Relaxed structures: ZrMoTe4

In ZrMoTe4, a fraction x of the Mo atoms was replaced by Sn. Every composition used one cell of 12 atoms with 2 of these sites, and the atoms and the lattice relaxed.

Zr2SnMoTe8 (P2/m), spin-polarized, not the ground state, unstable to distortion according to a learned potential, relaxed in rVV10:
{"group": "P2/m", "cell": {"a": 7.277, "b": 3.884, "c": 13.563, "beta": 100.91}, "sites": [["Mo", "1d", 0.5, 0, 0], ["Sn", "1b", 0, 0.5, 0], ["Te", "2m", 0.2559, 0, 0.1322], ["Te", "2m", 0.374, 0, 0.6344], ["Te", "2n", 0.1262, 0.5, 0.3651], ["Te", "2n", 0.2963, 0.5, 0.8746], ["Zr", "1c", 0, 0, 0.5], ["Zr", "1h", 0.5, 0.5, 0.5]]}

ZrSnTe4 (C2/m), relaxed in rVV10:
{"group": "C2/m", "cell": {"a": 7.15, "b": 4.113, "c": 13.562, "beta": 100.38}, "sites": [["Sn", "2c", 0, 0, 0.5], ["Te", "4i", 0.1221, 0, 0.8686], ["Te", "4i", 0.2135, 0.5, 0.637], ["Zr", "2b", 0, 0.5, 0]]}
